Relaxed structures: HfSnGe2O8

In HfSnGe2O8, one O atom in 32 (site 6 of 8) was replaced by F or S. All runs used one cell of 48 atoms, in which the atoms and the lattice relaxed.

HfSnGe2O8 (Pm), relaxed in r2SCAN:
{"group": "Pm", "cell": {"a": 4.584, "b": 3.056, "c": 9.247, "beta": 90.07}, "sites": [["Ge", "1a", 0.0018, 0, 0.5108], ["Ge", "1b", 0.5023, 0.5, 0.7374], ["Hf", "1a", 0.9981, 0, 0.9888], ["O", "1a", 0.2871, 0, 0.3654], ["O", "1a", 0.3189, 0, 0.8288], ["O", "1a", 0.697, 0, 0.1597], ["O", "1a", 0.6971, 0, 0.646], ["O", "1b", 0.1968, 0.5, 0.6015], ["O", "1b", 0.1988, 0.5, 0.0944], ["O", "1b", 0.7822, 0.5, 0.8845], ["O", "1b", 0.8231, 0.5, 0.4187], ["Sn", "1b", 0.497, 0.5, 0.264]]}

HfSnGe2O8 (Pm), relaxed in PBEsol:
{"group": "Pm", "cell": {"a": 4.596, "b": 3.063, "c": 9.263, "beta": 90.06}, "sites": [["Ge", "1a", 0.0016, 0, 0.5109], ["Ge", "1b", 0.5023, 0.5, 0.7379], ["Hf", "1a", 0.9985, 0, 0.9889], ["O", "1a", 0.2877, 0, 0.3648], ["O", "1a", 0.318, 0, 0.8294], ["O", "1a", 0.6959, 0, 0.6464], ["O", "1a", 0.6982, 0, 0.1591], ["O", "1b", 0.1956, 0.5, 0.6016], ["O", "1b", 0.1984, 0.5, 0.0936], ["O", "1b", 0.7831, 0.5, 0.8855], ["O", "1b", 0.8234, 0.5, 0.4185], ["Sn", "1b", 0.4973, 0.5, 0.2635]]}

F substituting for O (site 6 of 8) in HfSnGe2O8 (Pm), 1 in 32, relaxed in r2SCAN:
48
Lattice="-4.6033 6.1617 0.015 -4.6033 -6.1617 0.015 -4.6336 0 9.292" pbc="T T T"
Hf -4.591 -3.086 0.11
Hf -9.194 0.005 0.125
Hf -4.646 -0.013 0.138
Hf -4.646 3.094 0.138
O -5.601 -4.621 1.069
O -5.595 -1.563 1.092
O -5.601 1.54 1.104
O -5.595 4.643 1.092
O -3.112 -3.082 1.583
O -7.715 0.002 1.598
O -3.155 -0.003 1.604
O -3.155 3.083 1.604
Ge -6.9 -4.621 2.44
Ge -6.885 -1.546 2.435
Ge -6.885 4.626 2.435
Ge -6.897 1.54 2.458
O -6.019 -3.092 3.302
O -10.623 0.011 3.317
O -5.992 0.004 3.326
O -5.992 3.076 3.326
O -3.681 -1.587 3.687
O -8.284 -1.493 3.703
O -8.316 1.54 3.72
O -3.744 1.54 3.742
Ge -9.128 -2.963 4.478
Ge -4.524 -0.118 4.463
Ge -4.62 -3.115 4.562
Ge -9.224 0.034 4.577
O -5.423 -1.571 5.397
O -10.026 -1.51 5.412
O -10.044 1.54 5.443
F -5.507 1.54 5.49
O -7.938 -3.081 5.911
O -7.883 0.017 5.911
O -3.334 0 5.896
O -7.883 3.064 5.911
Sn -6.932 -1.535 6.846
Sn -6.932 4.616 6.846
Sn -6.953 -4.621 6.851
Sn -7.04 1.54 6.96
O -10.628 -3.093 7.83
O -10.645 0 7.836
O -6.025 0.012 7.815
O -10.645 3.081 7.836
O -8.319 -4.621 8.418
O -8.329 -1.526 8.425
O -8.329 4.607 8.425
O -8.363 1.54 8.476

F substituting for O (site 6 of 8) in HfSnGe2O8 (Pm), 1 in 32, relaxed in PBEsol:
48
Lattice="-4.6145 6.171 0.0152 -4.6145 -6.171 0.0152 -4.645 0 9.3116" pbc="T T T"
Hf -4.599 -3.09 0.109
Hf -9.213 0.005 0.124
Hf -4.657 -0.014 0.139
Hf -4.657 3.1 0.139
O -5.609 -4.628 1.061
O -5.605 -1.568 1.084
O -5.612 1.543 1.095
O -5.605 4.653 1.084
O -3.124 -3.086 1.581
O -7.739 0.001 1.596
O -3.169 -0.001 1.603
O -3.169 3.087 1.603
Ge -6.917 -4.628 2.439
Ge -6.902 -1.548 2.437
Ge -6.902 4.634 2.437
Ge -6.914 1.543 2.457
O -6.041 -3.097 3.307
O -10.655 0.011 3.322
O -6.012 0.005 3.327
O -6.012 3.081 3.327
O -3.695 -1.591 3.695
O -8.309 -1.494 3.71
O -8.341 1.543 3.726
O -3.756 1.543 3.749
Ge -9.153 -2.973 4.489
Ge -4.538 -0.112 4.473
Ge -4.632 -3.118 4.57
Ge -9.246 0.033 4.585
O -5.436 -1.57 5.408
O -10.051 -1.515 5.423
O -10.066 1.543 5.456
F -5.514 1.543 5.493
O -7.956 -3.086 5.932
O -7.899 0.017 5.928
O -3.342 0.001 5.917
O -7.899 3.068 5.928
Sn -6.966 -4.628 6.87
Sn -6.947 -1.537 6.866
Sn -6.947 4.623 6.866
Sn -7.059 1.543 6.984
O -6.032 0.013 7.836
O -10.647 -3.098 7.851
O -10.664 -0.001 7.858
O -10.664 3.086 7.858
O -8.338 -4.628 8.445
O -8.35 -1.527 8.453
O -8.387 1.543 8.505
O -8.35 4.612 8.453

S substituting for O (site 6 of 8) in HfSnGe2O8 (Pm), 1 in 32, relaxed in r2SCAN:
48
Lattice="-4.6446 6.1583 0.0313 -4.6446 -6.1583 0.0313 -4.7075 0 9.3224" pbc="T T T"
Hf -4.649 -3.089 0.11
Hf -9.293 0.009 0.141
Hf -4.719 -0.034 0.191
Hf -4.719 3.113 0.191
O -5.66 -4.619 1.102
O -5.662 -1.578 1.114
O -5.675 1.54 1.137
O -5.662 4.657 1.114
O -3.16 -3.09 1.583
O -7.805 0.011 1.615
O -3.17 -0.03 1.595
O -3.17 3.109 1.595
Ge -6.947 -4.619 2.461
Ge -6.955 -1.539 2.457
Ge -6.981 1.54 2.476
Ge -6.955 4.618 2.457
O -6.061 -3.083 3.317
O -10.705 0.004 3.348
O -6.046 -0.039 3.28
O -6.046 3.118 3.28
O -3.709 1.54 3.649
O -3.733 -1.594 3.681
O -8.378 -1.485 3.712
O -8.38 1.54 3.768
Ge -9.218 -2.953 4.506
Ge -4.573 -0.127 4.475
Ge -4.681 -3.103 4.589
Ge -9.326 0.023 4.62
O -5.45 -1.559 5.425
O -10.094 -1.52 5.457
O -10.114 1.54 5.488
S -5.37 1.54 5.712
O -7.812 -3.013 5.833
O -3.167 -0.066 5.801
O -8.036 -0.02 5.984
O -8.036 3.099 5.984
Sn -7.053 -4.619 6.85
Sn -6.984 -1.527 6.891
Sn -6.984 4.606 6.891
Sn -7.301 1.54 7.066
O -10.793 0.015 7.91
O -10.793 3.064 7.91
O -10.882 -3.076 7.997
O -6.238 -0.003 7.966
O -8.456 -4.619 8.429
O -8.498 -1.538 8.448
O -8.498 4.617 8.448
O -8.553 1.54 8.571

S substituting for O (site 6 of 8) in HfSnGe2O8 (Pm), 1 in 32, relaxed in PBEsol:
48
Lattice="-4.6587 6.1664 0.0299 -4.6587 -6.1664 0.0299 -4.719 0 9.3311" pbc="T T T"
Hf -4.661 -3.092 0.108
Hf -9.32 0.009 0.138
Hf -4.732 -0.034 0.188
Hf -4.732 3.117 0.188
O -5.67 -4.625 1.093
O -5.672 -1.58 1.111
O -5.686 1.542 1.13
O -5.672 4.663 1.111
O -3.172 -3.093 1.576
O -7.83 0.009 1.606
O -3.184 -0.027 1.588
O -3.184 3.11 1.588
Ge -6.972 -4.625 2.454
Ge -6.979 -1.541 2.453
Ge -7.002 1.542 2.474
Ge -6.979 4.624 2.453
O -6.091 -3.087 3.317
O -10.75 0.003 3.347
O -6.081 -0.029 3.292
O -6.081 3.113 3.292
O -3.734 1.542 3.649
O -3.758 -1.596 3.674
O -8.417 -1.487 3.704
O -8.418 1.542 3.764
Ge -9.25 -2.964 4.507
Ge -4.592 -0.119 4.477
Ge -4.698 -3.105 4.589
Ge -9.356 0.022 4.619
O -5.46 -1.559 5.433
O -10.118 -1.524 5.463
O -10.136 1.542 5.498
O -7.818 -3.016 5.83
O -3.159 -0.067 5.8
S -5.337 1.542 5.772
O -8.048 -0.022 5.982
O -8.048 3.106 5.982
Sn -7.074 -4.625 6.859
Sn -6.998 -1.528 6.9
Sn -6.998 4.612 6.9
Sn -7.325 1.542 7.064
O -10.821 0.017 7.923
O -10.821 3.067 7.923
O -10.905 -3.083 8.004
O -6.247 0 7.974
O -8.479 -4.625 8.448
O -8.524 -1.538 8.46
O -8.524 4.621 8.46
O -8.577 1.542 8.581
